Crystal record: HgCu2SbSe4 (I-42m)

HgCu2SbSe4 was derived from AuCu2SbS4 (I-42m) by replacing Au by Hg, then replacing S by Se.

Structure relaxed by r2SCAN in the program VASP. Also run on that structure: the hybrid HSE06 (VASP). Relaxed separately: PBEsol (VASP) and the machine-learned potential PET-MAD-S 1.6.

Computing times, on virtual CPUs of a shared Intel Xeon server
Method | k-points | One run
r2SCAN (VASP) | 9×9×9 | not given
PBEsol (VASP) | 9×9×9 | not given
MS2 (GPAW) | 9×9×9 | 7.3 min on 8 CPUs
HSE06 (VASP) | 8×8×8 | not given
PET-MAD-S 1.6 | n/a | under 1 s on 1 CPU
One run is the wall time to compute the 8-atom cell from scratch, at fixed geometry with those k-points, plus any analysis of its bands, orbitals and charges, which differs between methods. HSE06 (VASP) takes its exact exchange from every second k-point along each axis.

Optical values are for the mean permittivity over polarisations, from direct transitions, broadened by 0.1 eV or more, and lack excitons, local fields and phonons. They have a k-mesh of their own (14×14×14), which can leave them a few per cent off. Free electrons have Gaussian fillings of 0.2 eV here, and an assumed damping of 0.1 eV. In tests on known metals, the reflectance of orange or red light was typically 5 points off, but up to 30 in coloured ones such as copper and gold. In tests on known crystals, the index and extinction at 193 nm were typically 0.1 off, and at times 0.6. HSE06 tends to make a metal's bands too wide and its moments too large, so a GGA is often nearer to measurement. The density of states is a broadened average over interpolated bands, and can be 20% or more from the value at the Fermi level itself. A review of the runs doubts the density of states, as the average over energy may be far from the value at the Fermi level itself, and can even change the other way.

Property | Method and value
Formation energy (eV/atom) | r2SCAN gives −0.189, PBEsol gives −0.128, PET-MAD-S 1.6 gives −0.178
Volume per atom (Å³) | r2SCAN gives 25.41, PBEsol gives 24.82, PET-MAD-S 1.6 gives 25.39
Reflectance at 589 nm (%) | r2SCAN gives 35.4, PBEsol gives 38.9
Refractive index at 589 nm | r2SCAN gives 3.16, PBEsol gives 3.21
Extinction coefficient at 193 nm | r2SCAN gives 1.83, PBEsol gives 1.84
Bulk modulus (GPa) | PET-MAD-S 1.6 gives 55
Density of states within 0.4 eV of E_F (states/eV per atom) | r2SCAN gives 0.32, HSE06 gives 0.27, PBEsol gives 0.33

It has no band gap in r2SCAN, and the states at the Fermi level are mainly Se p and Cu d. It has none in HSE06 either.

At 0 K, PET-MAD-S 1.6 finds a vibration that is very soft or unstable.

The crystal is tetragonal (I-42m). Its primitive cell in fractional coordinates:
a, b, c = 7.186, 7.186, 7.186 Å; α, β, γ = 131.59°, 131.59°, 70.88°
Se 0.1041 0.6044 0
Se 0.3956 0.3956 0.4997
Se 0.6044 0.1041 0
Se 0.8959 0.8959 0.5003
Cu 0.25 0.75 0.5
Cu 0.75 0.25 0.5
Sb 0.5 0.5 0
Hg 0 0 0